Cubic Cu3GeN from first principles

Cu3GeN was built from Mg3GeN (Pm-3m) by replacing Mg by Cu.

How was it computed?
r2SCAN: meta-GGA DFT, gave the structure
HSE06: hybrid DFT, relaxed for itself
PBEsol: plane-wave DFT, relaxed for itself
PET-MAD-S 1.6: machine-learned potential, relaxed for itself

Computing times, on virtual CPUs of a shared AMD EPYC server
Method | k-points | One run
r2SCAN | 10×10×10 | 29 s on 1 CPU
PBEsol | 10×10×10 | 20 s on 1 CPU
r2SCAN+SOC | 10×10×10 | 54 s on 1 CPU
HSE06 | 8×8×8 | 36 s on 4 CPUs
PET-MAD-S 1.6 | n/a | under 1 s on 1 CPU
One run is the wall time to compute the 5-atom cell from scratch, at fixed geometry with those k-points, plus any analysis of its bands, orbitals and charges, which differs between methods.

A machine-learned potential finds that this structure, once disturbed, distorts and gains at least 45 meV per atom. HSE06 tends to make a metal's bands too wide and its moments too large, so a GGA is often nearer to measurement. The density of states is a broadened average over interpolated bands, and can be 20% or more from the value at the Fermi level itself.

Where are the atoms?
The crystal is cubic (Pm-3m). Its primitive cell in extended XYZ format, in Å:
5
Lattice="3.9574 0 0 0 3.9574 0 0 0 3.9574" pbc="T T T"
N 1.979 1.979 1.979
Cu 0 1.979 1.979
Cu 1.979 0 1.979
Cu 1.979 1.979 0
Ge 0 0 0

What is known of its stability?
At 0 K, r2SCAN finds it unstable, with imaginary vibration at the zone centre (down to 80i cm⁻¹). In r2SCAN it is unstable against its elements.

What does the calculation predict?
Property | r2SCAN | HSE06 | PBEsol | PET-MAD-S 1.6
Formation energy (eV/atom) | 0.427 | 0.502 | 0.369 | 0.408
Volume per atom (Å³) | 12.40 | 12.61 | 12.19 | 12.06
Bulk modulus (GPa) | n/a | n/a | 146 | 126
Density of states at E_F (states/eV per atom) | 0.46 | 0.38 | 0.46 | n/a
Shear modulus (GPa) | n/a | n/a | 27 | 20
Debye temperature from elasticity (K) | n/a | n/a | 275 | 236
Highest phonon at Γ (cm⁻¹) | 480 | 481 | 479 | 544

It has no band gap in r2SCAN, and the states at the Fermi level are mainly Ge p and Cu d. It has none in HSE06 either.